Relaxed structures: Na2AlI3

In Na2AlI3, a fraction x of the Al atoms was replaced by In. Every composition used one cell of 12 atoms with 2 of these sites, and the atoms and the lattice relaxed.

Na2AlI3 (started in Immm), relaxed in AM05 (VASP):
{"group": "C2/m", "cell": {"a": 7.981, "b": 13.846, "c": 4.624, "beta": 125.39}, "sites": [["Al", "2a", 0, 0, 0], ["I", "2d", 0, 0.5, 0.5], ["I", "4h", 0, 0.1684, 0.5], ["Na", "4g", 0, 0.3338, 0]]}

Na2AlI3 (Immm), relaxed in r2SCAN+SOC (our DFT code):
{"group": "Immm", "cell": {"a": 4.617, "b": 6.537, "c": 13.936}, "sites": [["Al", "2a", 0, 0, 0], ["I", "2d", 0, 0.5, 0], ["I", "4j", 0, 0.5, 0.3273], ["Na", "4i", 0, 0, 0.3346]]}

Na2AlI3 (started in Immm), relaxed in OFR2 (VASP):
{"group": "C2/m", "cell": {"a": 7.875, "b": 13.663, "c": 4.545, "beta": 125.23}, "sites": [["Al", "2a", 0, 0, 0], ["I", "2d", 0, 0.5, 0.5], ["I", "4h", 0, 0.1726, 0.5], ["Na", "4g", 0, 0.3347, 0]]}

Na4AlInI6 (C2/m), relaxed in AM05 (VASP):
{"group": "C2/m", "cell": {"a": 8.086, "b": 14.022, "c": 8.078, "beta": 109.69}, "sites": [["Al", "2d", 0, 0.5, 0.5], ["I", "4i", 0.2432, 0.5, 0.2561], ["I", "8j", 0.2414, 0.3268, 0.7444], ["In", "2a", 0, 0, 0], ["Na", "4g", 0, 0.3325, 0], ["Na", "4h", 0, 0.1639, 0.5]]}

Na4AlInI6 (C2/m), relaxed in r2SCAN+SOC (our DFT code):
{"group": "C2/m", "cell": {"a": 8.09, "b": 14.093, "c": 8.087, "beta": 110.07}, "sites": [["Al", "2d", 0, 0.5, 0.5], ["I", "4i", 0.2441, 0.5, 0.2552], ["I", "8j", 0.2434, 0.3233, 0.7459], ["In", "2a", 0, 0, 0], ["Na", "4g", 0, 0.3335, 0], ["Na", "4h", 0, 0.1636, 0.5]]}

Na4AlInI6 (C2/m), relaxed in OFR2 (VASP):
{"group": "C2/m", "cell": {"a": 7.96, "b": 13.852, "c": 7.943, "beta": 110.19}, "sites": [["Al", "2d", 0, 0.5, 0.5], ["I", "4i", 0.2445, 0.5, 0.2556], ["I", "8j", 0.2437, 0.3234, 0.746], ["In", "2a", 0, 0, 0], ["Na", "4g", 0, 0.3347, 0], ["Na", "4h", 0, 0.1645, 0.5]]}

Na4AlInI6 (C2/m), relaxed in LDA (CP2K):
{"group": "C2/m", "cell": {"a": 7.861, "b": 13.622, "c": 7.858, "beta": 109.84}, "sites": [["Al", "2d", 0, 0.5, 0.5], ["I", "4i", 0.2436, 0.5, 0.2548], ["I", "8j", 0.2432, 0.325, 0.7451], ["In", "2a", 0, 0, 0], ["Na", "4g", 0, 0.3333, 0], ["Na", "4h", 0, 0.1634, 0.5]]}

Na2InI3 (Immm), relaxed in AM05 (VASP):
{"group": "Immm", "cell": {"a": 4.674, "b": 6.724, "c": 14.193}, "sites": [["I", "2d", 0, 0.5, 0], ["I", "4j", 0, 0.5, 0.3222], ["In", "2a", 0, 0, 0], ["Na", "4i", 0, 0, 0.3345]]}

Na2InI3 (Immm), relaxed in r2SCAN+SOC (our DFT code):
{"group": "Immm", "cell": {"a": 4.646, "b": 6.734, "c": 14.24}, "sites": [["I", "2d", 0, 0.5, 0], ["I", "4j", 0, 0.5, 0.3195], ["In", "2a", 0, 0, 0], ["Na", "4i", 0, 0, 0.3352]]}

Na2InI3 (started in Immm), relaxed in OFR2 (VASP):
{"group": "C2/m", "cell": {"a": 8.014, "b": 14.007, "c": 4.546, "beta": 124.46}, "sites": [["I", "2d", 0, 0.5, 0.5], ["I", "4h", 0, 0.1804, 0.5], ["In", "2a", 0, 0, 0], ["Na", "4g", 0, 0.3356, 0]]}
